Orthorhombic Cs2PdBr3Cl from first principles

Cs2PdBr3Cl was modelled from K2PdCl4 (P4/mmm) by replacing 75% of the Cl by Br in an ordered pattern, then replacing K by Cs.

How was it computed?
PBEsol: plane-wave DFT (VASP), gave the structure
HSE06: hybrid DFT (Quantum ESPRESSO), at the PBEsol geometry
SevenNet-l3i5: machine-learned potential, relaxed for itself
r2SCAN: meta-GGA DFT (VASP), relaxed for itself

Computing times, on virtual CPUs of a shared server
Method | k-points | One run
PBEsol (VASP) | 4×4×6 | not given
r2SCAN (VASP) | 4×4×6 | not given
HSE06 (Quantum ESPRESSO) | 2×2×3 | 3.8 min on 4 CPUs
SevenNet-l3i5 | n/a | under 1 s on 1 CPU
One run is the wall time to compute the 7-atom cell from scratch, at fixed geometry with those k-points, plus any analysis of its bands, orbitals and charges, which differs between methods.

The formation energy's elemental references include the Br2 molecule.

Where are the atoms?
The crystal is orthorhombic, Amm2 (No. 38), with a = 4.776 Å, b = 10.536 Å, c = 10.968 Å. Its sites are Br 4d (0, 0.2688, 0.4984), 2a (0, 0, 0.2194); Cl 2a (0, 0, 0.7880); Cs 4e (1/2, 0.2597, 0.2486); Pd 2a (0, 0, 0.9985). Cs has 6 Br at 3.64 to 3.65 and 2 Cl at 3.51 Å; Pd has 3 Br at 2.42 to 2.44 and 1 Cl at 2.31 Å.

What is known of its stability?
At 0 K, PBEsol finds no imaginary vibration at the zone centre.

What does the calculation predict?
Band gap (eV): PBEsol gives 1.47, HSE06 gives 2.85, r2SCAN gives 1.71
Formation energy (eV/atom): PBEsol gives −1.368, SevenNet-l3i5 gives −1.343, r2SCAN gives −1.534
Volume per atom (Å³): PBEsol gives 39.43, SevenNet-l3i5 gives 43.30, r2SCAN gives 41.34
Bulk modulus (GPa): PBEsol gives 10, SevenNet-l3i5 gives 9
Harmonic-mean hole mass (m_e): PBEsol gives 3.28
Shear modulus (GPa): PBEsol gives 6, SevenNet-l3i5 gives 5

In PBEsol the gap is direct; the valence edge is mainly Pd d and Br p; the conduction edge is mainly Pd d and Br p.